LuPtIn2 (P4/mmm)

The starting structure is that of LuIn3 (Pm-3m), with 1/3 of the In replaced by Pt in one ordered arrangement.

PBEsol: plane-wave DFT (GPAW), gave the structure
PET-OMat-S: machine-learned potential, relaxed for itself

Computing times, on virtual CPUs of a shared server
Method | k-points | One run
PBEsol (GPAW) | 10×10×9 | 2.2 min on 2 CPUs
r2SCAN (VASP) | 10×10×9 | not given
PET-OMat-S | n/a | under 1 s on 1 CPU
One run is the wall time to compute the 4-atom cell from scratch, at fixed geometry with those k-points, plus any analysis of its bands, orbitals and charges, which differs between methods.

A machine-learned potential finds that this structure, once disturbed, distorts and gains at least 43 meV per atom. The density of states is a broadened average over interpolated bands, and can be 20% or more from the value at the Fermi level itself. The Fermi velocity is from interpolated bands, which at times puts it 10 to 20% too low.

Property | PBEsol | PET-OMat-S
Formation energy (eV/atom) | −0.564 | −0.557
Volume per atom (Å³) | 20.25 | 21.30
Bulk modulus (GPa) | n/a | 87
Density of states at E_F (states/eV per atom) | 0.54 | n/a
Mean Fermi velocity (10⁵ m/s) | 7.0 | n/a

It has no band gap in PBEsol, and the states at the Fermi level are mainly Pt d, Lu d and In p.

At 0 K, PET-OMat-S finds it unstable, with imaginary vibration in a supercell of 32 atoms (down to 50i cm⁻¹).

The crystal is tetragonal (P4/mmm). Its primitive cell in extended XYZ format, in Å:
4
Lattice="4.2316 0 0 0 4.2316 0 0 0 4.524" pbc="T T T"
In 0 2.116 2.262
In 2.116 0 2.262
Lu 0 0 0
Pt 2.116 2.116 0